Crystal record: HgMn2SeTe2 (P3m1)

HgMn2SeTe2 was built from HgZn2SeTe2 (P3m1; itself made from ZnTe by substitution) by replacing Zn by Mn.

PBEsol: plane-wave DFT (VASP), gave the structure
SevenNet-l3i5: machine-learned potential, relaxed for itself

Computing times, on virtual CPUs of a shared server
Method | k-points | One run
PBEsol (VASP) | 7×7×2 | 3.8 min on 1 CPU
SevenNet-l3i5 | n/a | under 1 s on 1 CPU
One run is the wall time to compute the 6-atom cell from scratch, at fixed geometry with those k-points, plus any analysis of its bands, orbitals and charges, which differs between methods.

The formation energy's elemental references include antiferromagnetic fcc Mn. Bulk HgMn2SeTe2 was computed with parallel spins. At its relaxed geometry under PBEsol, the lower of two antiparallel starts ends about 170 meV per magnetic atom lower, so the moment, gap and stability given are not the ground state's.

{"space_group": "P3m1 (No. 156)", "abc_angstrom": [4.399, 4.399, 10.596], "angles": [90, 90, 120], "sites": [["Mn", "1b", 0.3333, 0.6667, 0.8087], ["Mn", "1a", 0, 0, 0.5193], ["Se", "1a", 0, 0, 0.7559], ["Te", "1c", 0.6667, 0.3333, 0.4335], ["Te", "1b", 0.3333, 0.6667, 0.0626], ["Hg", "1c", 0.6667, 0.3333, 0.1699]]}

Hg has 4 Te at 2.78 to 2.79 Å.

At 0 K, SevenNet-l3i5 finds no imaginary vibration in a supercell of 24 atoms.

Property | PBEsol | SevenNet-l3i5
Formation energy (eV/atom) | −0.040 | −0.203
Spin moment per atom (μB) | 1.66 | n/a
Volume per atom (Å³) | 29.60 | 31.05
Bulk modulus (GPa) | n/a | 41

It has no band gap in PBEsol.